Relaxed structures: MgCdGa4O8

In MgCdGa4O8, every Ga atom was replaced by Al or In. Each began in the structure of MgCdGa4O8, and the atoms and the lattice relaxed within its symmetry.

MgCdAl4O8 (F-43m), relaxed in PBE (VASP):
{"group": "F-43m", "cell": {"a": 8.333}, "sites": [["Al", "16e", 0.1251, 0.1251, 0.6251], ["Cd", "4c", 0.25, 0.25, 0.25], ["Mg", "4a", 0, 0, 0], ["O", "16e", 0.1048, 0.1048, 0.3952], ["O", "16e", 0.1392, 0.1392, 0.8608]]}

MgCdIn4O8 (F-43m), relaxed in PBE (VASP):
{"group": "F-43m", "cell": {"a": 9.2}, "sites": [["Cd", "4d", 0.25, 0.25, 0.75], ["In", "16e", 0.1257, 0.1257, 0.3743], ["Mg", "4a", 0, 0, 0], ["O", "16e", 0.1121, 0.1121, 0.6121], ["O", "16e", 0.1314, 0.1314, 0.1314]]}

MgCdIn4O8 (F-43m), held on the lattice of MgCdGa4O8, relaxed in PBE (VASP):
{"group": "F-43m", "cell": {"a": 8.616}, "sites": [["Cd", "4d", 0.25, 0.25, 0.75], ["In", "16e", 0.1265, 0.1265, 0.3735], ["Mg", "4a", 0, 0, 0], ["O", "16e", 0.1137, 0.1137, 0.6137], ["O", "16e", 0.1274, 0.1274, 0.1274]]}
